SnBiAs2 (R3m)

This crystal was derived from SnSbAs2 (R3m) by replacing Sb by Bi.

The geometry is from rVV10 (420 eV cutoff) under symmetry constraints. Single-point runs followed with the hybrid HSE06 and the hybrid HISS. Values from r2SCAN+rVV10 follow a separate relaxation.

Computing times, on virtual CPUs of a shared AMD EPYC server
Method | k-points | One run
rVV10 | 11×11×11 | 56 s on 1 CPU
r2SCAN+rVV10 | 11×11×11 | 54 s on 1 CPU
HSE06 | 9×9×9 | 68 s on 8 CPUs
HISS | 9×9×9 | 70 s on 8 CPUs
One run is the wall time to compute the 4-atom cell from scratch, at fixed geometry with those k-points, plus any analysis of its bands, orbitals and charges, which differs between methods.

The Fermi velocity is from interpolated bands, which at times puts it 10 to 20% too low. HSE06 tends to make a metal's bands too wide and its moments too large, so a GGA is often nearer to measurement. HISS tends to make a metal's bands too wide and its moments too large, so a GGA is often nearer to measurement. HISS is a doubly range-separated hybrid on PBE, with exact exchange only at middle range. The density of states is a broadened average over interpolated bands, and can be 20% or more from the value at the Fermi level itself. The geometry comes from the rVV10 functional, which tends to make lattice constants too large, by up to about 3%.

The crystal is trigonal (R3m). Its primitive cell in POSCAR format:
SnBiAs2
1.0
-4.1253 0 0
2.0626 -3.5726 0
2.0626 1.1909 7.7837
As Sn Bi
2 1 1
Direct
0.8175 0.4087 0.2262
0.4952 0.2476 0.7429
0.9531 0.9766 0.9297
0.6212 0.8106 0.4318

Property | Method and value
Formation energy (eV/atom) | rVV10 gives 0.048, r2SCAN+rVV10 gives 0.048
Volume per atom (Å³) | rVV10 gives 28.68, r2SCAN+rVV10 gives 26.61
Density of states at E_F (states/eV per atom) | rVV10 gives 0.54, HSE06 gives 0.48, r2SCAN+rVV10 gives 0.47, HISS gives 0.47
Highest phonon at Γ (cm⁻¹) | rVV10 gives 171, r2SCAN+rVV10 gives 189
Mean Fermi velocity (10⁵ m/s) | rVV10 gives 5.9, HSE06 gives 6.5, r2SCAN+rVV10 gives 6.5, HISS gives 6.6

It has no band gap in rVV10. It has none in HSE06 or HISS either.

At 0 K, rVV10 finds it unstable against strain. In rVV10 it is unstable against its elements.